Fe5Ir (Cmmm)

The starting structure is a calculated one from the Alexandria database (agm005452159).

Method
r2SCAN: meta-GGA DFT (our DFT code), gave the structure
HSE06: hybrid DFT (our DFT code), at the r2SCAN geometry
PBEsol: plane-wave DFT (our DFT code), relaxed for itself
SevenNet-l3i5: machine-learned potential, relaxed for itself

Computing times, on virtual CPUs of a shared AMD EPYC server
Method | k-points | One run
r2SCAN (our DFT code) | 10×10×9 | 2.2 min on 2 CPUs
r2SCAN (VASP) | 10×10×9 | not given
PBEsol (our DFT code) | 10×10×9 | 1.8 min on 1 CPU
v2-sregTM (VASP) | 10×10×9 | not given
r2SCAN (our DFT code, second run) | 10×10×9 | 45 s on 2 CPUs
HSE06 (our DFT code) | 10×10×9 | 93 s on 16 CPUs
SevenNet-l3i5 | n/a | under 1 s on 1 CPU
PBEsol+DMFT (w2dynamics) | 8×10×10 | not given
One run is the wall time to compute the 6-atom cell from scratch, at fixed geometry with those k-points, plus any analysis of its bands, orbitals and charges, which differs between methods. DMFT's k-points and times are for primitive cells, which can have fewer atoms, and one run covers its bands and all the iterations of its loop.

r2SCAN tends to overstate a metal's moments. HSE06 tends to make a metal's bands too wide and its moments too large, so a GGA is often nearer to measurement. The density of states is a broadened average over interpolated bands, and can be 20% or more from the value at the Fermi level itself. Bulk Fe5Ir was computed with parallel spins. At its relaxed geometry under PBEsol, the lower of two antiparallel starts ends about 65 meV per magnetic atom higher, and no other order was tried.

Structure
data_Fe5Ir
_symmetry_space_group_name_H-M 'Cmmm'
_symmetry_Int_Tables_number 65
_cell_length_a 4.121
_cell_length_b 8.756
_cell_length_c 4.106
_cell_angle_alpha 90
_cell_angle_beta 90
_cell_angle_gamma 90
loop_
_atom_site_label
_atom_site_fract_x
_atom_site_fract_y
_atom_site_fract_z
Fe1 0 0 0
Fe2 0 0.33 0
Fe3 0 0.1679 0.5
Ir1 0 0.5 0.5

Stability
At 0 K, PBEsol finds no imaginary vibration at the zone centre.

Properties
Property | r2SCAN | HSE06 | PBEsol | SevenNet-l3i5
Formation energy (eV/atom) | −0.119 | n/a | 0.004 | −0.108
Spin moment per atom (μB) | 2.43 | 2.58 | 2.14 | n/a
Volume per atom (Å³) | 12.35 | n/a | 11.76 | 12.01
Bulk modulus (GPa) | n/a | n/a | 207 | 152
Density of states at E_F (states/eV per atom) | 0.52 | 0.40 | 0.92 | n/a
Shear modulus (GPa) | n/a | n/a | 96 | 73
Debye temperature from elasticity (K) | n/a | n/a | 430 | 377
Highest phonon at Γ (cm⁻¹) | n/a | n/a | 313 | 322

It has no band gap in r2SCAN, and the states at the Fermi level are mainly Fe d. It has none in HSE06 either. Dynamical mean-field theory (PBEsol+DMFT in w2dynamics; U = 6.6 eV and J = 0.82 eV on Fe d) describes the paramagnet at 600 K. Such results depend on U and J. The paramagnet is a bad metal, in which d electrons of Fe scatter too strongly to form quasiparticles, so it has no mass enhancement. It has unscreened d moments of up to 2.2 μB.